Relaxed structures: InAlSb2

In InAlSb2, one Sb atom in 16 was replaced by S, Ge or Se. All runs used one cell of 32 atoms, in which the atoms and the lattice relaxed.

S substituting for Sb in InAlSb2 (P-4m2), 1 in 16, relaxed in PBE (VASP):
{"group": "Fmm2", "cell": {"a": 18.044, "b": 18.057, "c": 12.91}, "sites": [["Al", "8c", 0, 0.1135, 0.381], ["Al", "8c", 0, 0.1274, 0.8767], ["Al", "16e", 0.2499, 0.1256, 0.3737], ["In", "8d", 0.1231, 0, 0.6226], ["In", "8d", 0.1269, 0, 0.1239], ["In", "16e", 0.1234, 0.2484, 0.1261], ["S", "4a", 0, 0, 0.4841], ["Sb", "4a", 0, 0, 0.9912], ["Sb", "8b", 0.25, 0.25, 0.4924], ["Sb", "8c", 0, 0.2443, 0.4897], ["Sb", "8d", 0.2481, 0, 0.4873], ["Sb", "16e", 0.1235, 0.1258, 0.7582], ["Sb", "16e", 0.1236, 0.1226, 0.2614]]}

Ge substituting for Sb in InAlSb2 (P-4m2), 1 in 16, relaxed in PBE (VASP):
{"group": "Fmm2", "cell": {"a": 17.958, "b": 17.997, "c": 12.931}, "sites": [["Al", "8d", 0.1181, 0, 0.869], ["Al", "8d", 0.1261, 0, 0.3755], ["Al", "16e", 0.1242, 0.2498, 0.3749], ["Ge", "4a", 0, 0, 0.7637], ["In", "8c", 0, 0.1144, 0.6336], ["In", "8c", 0, 0.126, 0.1239], ["In", "16e", 0.2495, 0.1246, 0.6245], ["Sb", "4a", 0, 0, 0.2583], ["Sb", "8b", 0.25, 0.25, 0.2586], ["Sb", "8c", 0, 0.2478, 0.7569], ["Sb", "8d", 0.248, 0, 0.7588], ["Sb", "16e", 0.1228, 0.1247, 0.4924], ["Sb", "16e", 0.1251, 0.1241, 0.9895]]}

Se substituting for Sb in InAlSb2 (P-4m2), 1 in 16, relaxed in PBE (VASP):
{"group": "Fmm2", "cell": {"a": 18.095, "b": 18.182, "c": 12.904}, "sites": [["Al", "8c", 0, 0.1199, 0.3778], ["Al", "8c", 0, 0.1262, 0.8764], ["Al", "16e", 0.25, 0.1255, 0.3743], ["In", "8d", 0.1258, 0, 0.6254], ["In", "8d", 0.126, 0, 0.1242], ["In", "16e", 0.1242, 0.2488, 0.1258], ["Sb", "4a", 0, 0, 0.9908], ["Sb", "8b", 0.25, 0.25, 0.4917], ["Sb", "8c", 0, 0.247, 0.4908], ["Sb", "8d", 0.249, 0, 0.4881], ["Sb", "16e", 0.1238, 0.1259, 0.758], ["Sb", "16e", 0.1243, 0.1233, 0.2599], ["Se", "4a", 0, 0, 0.4881]]}
